ZrPdGe2 (Pmc21)

ZrPdGe2 was modelled from ZrNiGe2 (Pmc21; itself made from NiGe by substitution) by replacing Ni by Pd.

Structure relaxed by PBEsol in the program VASP. Relaxed separately: the machine-learned potential PET-OMat-S.

Computing times, on virtual CPUs of a shared server
Method | k-points | One run
PBEsol (VASP) | 11×5×6 | 2.4 min on 2 CPUs
PET-OMat-S | n/a | under 1 s on 1 CPU
One run is the wall time to compute the 8-atom cell from scratch, at fixed geometry with those k-points, plus any analysis of its bands, orbitals and charges, which differs between methods.

The density of states is a broadened average over interpolated bands, and can be 20% or more from the value at the Fermi level itself.

The crystal is orthorhombic (Pmc21). Its primitive cell in extended XYZ format, in Å:
8
Lattice="3.0899 0 0 0 7.0316 0 0 0 6.3687" pbc="T T T"
Pd 1.545 3.061 3.145
Pd 1.545 3.971 6.329
Ge 1.545 5.395 2.04
Ge 0 4.765 4.347
Ge 1.545 1.637 5.224
Ge 0 2.267 1.163
Zr 0 0.414 3.205
Zr 0 6.617 0.021

Method | Formation energy (eV/atom) | Volume per atom (Å³) | Bulk modulus (GPa) | Density of states at E_F (states/eV per atom)
PBEsol | −0.506 | 17.30 | n/a | 0.51
PET-OMat-S | −0.457 | 18.08 | 113 | n/a

It has no band gap in PBEsol, and the states at the Fermi level are mainly Zr d and Pd d.

At 0 K, PET-OMat-S finds no imaginary vibration in a supercell of 64 atoms.